Crystal record: Ba2CoCuO6 (P-3m1)

This crystal was modelled from BaCoO3 (P-6m2) by replacing 50% of the Co by Cu in an ordered pattern.

Method
We optimised the atoms and lattice with plane-wave PBEsol in VASP, keeping the symmetry. For comparison we relaxed it with the machine-learned potential SevenNet-0.

Computing times, on virtual CPUs of a shared server
Method | k-points | One run
PBEsol (VASP) | 7×7×7 | 3.3 min on 4 CPUs
SevenNet-0 | n/a | under 1 s on 1 CPU
One run is the wall time to compute the 10-atom cell from scratch, at fixed geometry with those k-points, plus any analysis of its bands, orbitals and charges, which differs between methods.

PBEsol often misses the gap of magnetic compounds like this one. The spins were started parallel, and another order may lie lower.

Structure
The crystal is trigonal, P-3m1 (No. 164), with a = 5.620 Å, c = 4.824 Å. Its sites are O 6i (0.3009, 0.1504, 0.260); Cu 1a (0, 0, 0); Co 1b (0, 0, 1/2); Ba 2d (1/3, 2/3, 0.251).

Properties
Property | PBEsol | SevenNet-0
Formation energy (eV/atom) | −1.644 | n/a
Volume per atom (Å³) | 13.19 | 13.99
Bulk modulus (GPa) | n/a | 69

It has no band gap in PBEsol.

Stability
At 0 K, SevenNet-0 finds no imaginary vibration in a supercell of 80 atoms.